Li2HgGeS3Se (P1)

Li2HgGeS3Se was built from Cu2HgGeS3Se (Cm) by replacing Cu by Li, then rearranging the Li and Hg atoms into a pattern of space group P1.

Method
HSE06: hybrid DFT (VASP), gave the structure
r2SCAN: meta-GGA DFT (VASP), relaxed for itself

Computing times, on virtual CPUs of a shared Intel Xeon server
Method | k-points | One run
HSE06 (VASP) | 3×3×2 | 6.9 min on 16 CPUs
r2SCAN (VASP) | 4×4×3 | 4.9 min on 4 CPUs
mBJ (VASP) | 4×4×3 | 4 min on 2 CPUs
r2SCAN-L (VASP) | 4×4×3 | 11 min on 4 CPUs
revM06 (VASP) | 2×2×2 | 2.4 min on 12 CPUs
One run is the wall time to compute the 16-atom cell from scratch, at fixed geometry with those k-points, plus any analysis of its bands, orbitals and charges, which differs between methods. Semilocal runs correct the energies, forces and stresses of HSE06 (VASP) for a coarse k-mesh, and a single run's time leaves them out.

Spin-orbit coupling is left out of the properties listed below, though the crystal holds Hg. The formation energy's elemental references include the S8 molecule. The HSE06 k-mesh is coarse, which can put its gap about 0.05 eV off.

Structure
The crystal is triclinic (P1). Its primitive cell in extended XYZ format, in Å:
16
Lattice="-0.0647 -3.9953 -5.5534 -0.0538 3.9839 -5.5455 8.026 0.0111 -0.0039" pbc="T T T"
S 4.094 0.017 -7.094
S 0.115 0.079 -1.535
S 1.95 -1.768 -4.176
S 5.881 2.199 -4.184
S 2.032 1.866 -4.089
S 5.949 -2.223 -4.233
Li 3.925 1.866 -5.607
Li -0.032 -2.052 -5.48
Li 3.925 -1.808 -5.554
Li 2.085 0.105 -8.466
Hg 0.013 1.909 -5.607
Hg 5.864 -0.085 -2.808
Ge 5.847 0.018 -8.381
Ge 1.916 -0.01 -2.896
Se 7.859 -0.154 -7.163
Se 3.697 0.038 -1.336

Properties
Property | Method and value
Band gap (eV) | HSE06 gives 2.37, r2SCAN gives 1.73
Formation energy (eV/atom) | HSE06 gives −0.793, r2SCAN gives −0.829
Volume per atom (Å³) | HSE06 gives 22.21, r2SCAN gives 22.21

In HSE06 the gap is direct in this ordered cell; the valence edge is mainly S p and Se p. revM06 typically makes a semiconductor's gap 1.3 eV too wide. The hybrid revM06 in the program VASP disagrees on the band gap, giving 3.98 eV.

Stability
At 0 K, the machine-learned potential SevenNet-0 finds no imaginary vibration in a supercell of 64 atoms. In HSE06 another ordering, of space group Cm, lies 9 meV/atom lower.